Trigonal MgSn3S2Se2 from first principles

This crystal was modelled from MgPb3S2Se2 (R3m; itself made from PbS by substitution) by replacing Pb by Sn.

Method
We optimised the atoms and lattice with plane-wave r2SCAN in our DFT code, keeping the symmetry. For comparison we relaxed it with the hybrid HSEsol (our DFT code) and PBEsol (our DFT code).

Computing times, on virtual CPUs of a shared AMD EPYC server
Method | k-points | One run
r2SCAN (our DFT code) | 10×10×10 | 2.6 min on 1 CPU
PBEsol (our DFT code) | 10×10×10 | 1.8 min on 1 CPU
TASK (VASP) | 10×10×10 | not given
r2SCAN+SOC (our DFT code) | 10×10×10 | 2.4 min on 4 CPUs
HSE06 (our DFT code) | 10×10×10 | 93 s on 16 CPUs
HSEsol (our DFT code) | 10×10×10 | 82 s on 16 CPUs
One run is the wall time to compute the 8-atom cell from scratch, at fixed geometry with those k-points, plus any analysis of its bands, orbitals and charges, which differs between methods.

The formation energy's elemental references include the S8 molecule. HSEsol tends to make a metal's bands too wide and its moments too large, so a GGA is often nearer to measurement. HSEsol is HSE06's screened hybrid on PBEsol in place of PBE. The density of states is a broadened average over interpolated bands, and can be 20% or more from the value at the Fermi level itself.

Structure
The crystal is trigonal (R3m). Its primitive cell in JSON:
{"lattice_angstrom": [[-2.0403, 3.534, 0.0], [2.0403, 3.534, 0.0], [-2.0403, -1.178, -13.6469]], "species": ["Mg", "S", "S", "Se", "Se", "Sn", "Sn", "Sn"], "fractional": [[0.5062, 0.9876, 0.4814], [0.6199, 0.7603, 0.1404], [0.8672, 0.2656, 0.3983], [0.1303, 0.7395, 0.6092], [0.3735, 0.253, 0.8795], [0.999, 0.002, 0.003], [0.2489, 0.5021, 0.2532], [0.755, 0.4899, 0.7349]]}

Stability
At 0 K, r2SCAN finds no imaginary vibration at the zone centre, though the machine-learned potential MACE-MPA-0 finds it unstable, with imaginary vibration in a supercell of 32 atoms (down to 33i cm⁻¹).

Properties
Property | Method and value
Formation energy (eV/atom) | r2SCAN gives −0.651, PBEsol gives −0.642
Volume per atom (Å³) | r2SCAN gives 24.60, HSEsol gives 23.65, PBEsol gives 23.67
Density of states at E_F (states/eV per atom) | r2SCAN gives 0.02, HSEsol gives 0.02, PBEsol gives 0.04
Highest phonon at Γ (cm⁻¹) | r2SCAN gives 260, PBEsol gives 252

It has no band gap in r2SCAN. It has none in HSEsol either. TASK in the program VASP disagrees on the band gap, giving 0.33 eV.